Relaxed structures: YNi

Shear strain was applied to YNi between [010] and [001]. The strain is the decrease of the right angle between them, in hundredths of a radian. Only the atoms relaxed in the strained cells.

YNi (Pnma), +1.12% shear strain between [010] and [001], relaxed in PBE (VASP):
{"group": "P2_1/c", "cell": {"a": 4.123, "b": 7.156, "c": 6.831, "beta": 126.48}, "sites": [["Ni", "4e", 0.1273, 0.536, 0.8768], ["Y", "4e", 0.3821, 0.1802, 0.1327]]}

YNi (Pnma), +2.25% shear strain between [010] and [001], relaxed in PBE (VASP):
{"group": "P2_1/c", "cell": {"a": 4.123, "b": 7.156, "c": 6.794, "beta": 126.07}, "sites": [["Ni", "4e", 0.1279, 0.536, 0.8769], ["Y", "4e", 0.3815, 0.1802, 0.1326]]}

YNi (Pnma), +3.38% shear strain between [010] and [001], relaxed in PBE (VASP):
{"group": "P2_1/c", "cell": {"a": 4.124, "b": 7.156, "c": 6.757, "beta": 125.65}, "sites": [["Ni", "4e", 0.1285, 0.5362, 0.877], ["Y", "4e", 0.3808, 0.1802, 0.1325]]}
